Computed properties of V3Ga (P63/mmc)

The starting structure is that of Fe3Sn (P6_3/mmc), with Fe replaced by V and Sn replaced by Ga.

GPAW relaxed the cell in PBE, with GPAW's PBE PAW data sets, plane waves to 500 eV, Gaussian smearing of 0.1 eV. That geometry also served for SCAN (VASP). A copy was also relaxed with the machine-learned potential SevenNet-0.

Computing times, on virtual CPUs of a shared server
Method | k-points | One run
PBE (GPAW) | 8×8×9 | 1.9 min on 4 CPUs
SCAN (VASP) | 8×8×9 | not given
SevenNet-0 | n/a | under 1 s on 1 CPU
One run is the wall time to compute the 8-atom cell from scratch, at fixed geometry with those k-points, plus any analysis of its bands, orbitals and charges, which differs between methods.

A machine-learned potential finds that this structure, once disturbed, distorts and gains at least 78 meV per atom. The density of states is a broadened average over interpolated bands, and can be 20% or more from the value at the Fermi level itself. Bulk V3Ga was computed with parallel spins. At its relaxed geometry under PBE, one antiparallel start ends within 15 meV per magnetic atom, so the true order is left open.

data_V3Ga
_symmetry_space_group_name_H-M 'P63/mmc'
_symmetry_Int_Tables_number 194
_cell_length_a 5.414
_cell_length_b 5.414
_cell_length_c 4.407
_cell_angle_alpha 90
_cell_angle_beta 90
_cell_angle_gamma 120
loop_
_atom_site_label
_atom_site_fract_x
_atom_site_fract_y
_atom_site_fract_z
V1 0.161 0.322 0.25
Ga1 0.6667 0.3333 0.25

At 0 K, SevenNet-0 finds it unstable, with imaginary vibration at the zone centre (down to 48i cm⁻¹). In PBE another structure, of space group Pm-3n, lies 77 meV/atom lower.

Method | Formation energy (eV/atom) | Spin moment per atom (μB) | Volume per atom (Å³) | Density of states at E_F (states/eV per atom)
PBE | −0.092 | 0.31 | 13.98 | 1.43
SevenNet-0 | −0.089 | n/a | 14.16 | n/a
SCAN | n/a | 0.48 | n/a | 0.89

It has no band gap in PBE, and the states at the Fermi level are mainly V d. Local-orbital LDA in the program CP2K disagrees on the spin moment per atom, giving 0.00 μB. LDA in the program VASP disagrees on the spin moment per atom, giving 0.00 μB.

A sample of this composition has been made, with a cell that fits Pm-3n (quoted by Flükiger, 1987).